Relaxed structures: MgCdCl2Br2

Sheets with different numbers of (100) layers were taken from layered MgCdCl2Br2, stacked as in the bulk. Indices refer to the conventional cell of the ordered crystal (Cm). Each sheet stands free in vacuum, and its atoms and in-plane lattice relaxed.

A sheet of MgCdCl2Br2 (Cm), 1 layer, relaxed in PBE+D3(BJ) (GPAW):
6
Lattice="3.8141 0 0 0 6.6194 0 0 0 16.1408" pbc="T T F"
Br 1.907 1.044 6.479
Cl 0 4.508 6.64
Cd 1.907 3.304 8.043
Mg 0 6.57 8.059
Cl 1.907 5.611 9.417
Br 0 2.13 9.658

A sheet of MgCdCl2Br2 (Cm), 2 layers, relaxed in PBE+D3(BJ) (GPAW):
12
Lattice="3.8147 0 0 0 6.619 0 0 0 22.2488" pbc="T T F"
Br 1.907 1.046 6.457
Cl 0 4.513 6.616
Cd 1.907 3.309 8.017
Mg 0 6.574 8.036
Cl 1.907 5.612 9.39
Br 0 2.138 9.623
Br 0 6.363 12.626
Cl 1.907 3.225 12.772
Cd 0 2.014 14.164
Mg 1.907 5.279 14.201
Cl 0 4.315 15.553
Br 1.907 0.846 15.786

A sheet of MgCdCl2Br2 (Cm), 3 layers, relaxed in PBE+D3(BJ) (GPAW):
18
Lattice="3.8155 0 0 0 6.6198 0 0 0 28.3568" pbc="T T F"
Br 1.908 1.046 6.457
Cl 0 4.513 6.615
Cd 1.908 3.309 8.016
Mg 0 6.573 8.035
Cl 1.908 5.612 9.388
Br 0 2.137 9.621
Br 0 6.364 12.606
Cl 1.908 3.231 12.748
Cd 0 2.019 14.136
Mg 1.908 5.282 14.18
Cl 0 4.314 15.526
Br 1.908 0.853 15.749
Br 1.908 5.079 18.736
Cl 0 1.941 18.881
Cd 1.908 0.73 20.272
Mg 0 3.995 20.311
Cl 1.908 3.031 21.661
Br 0 6.182 21.894
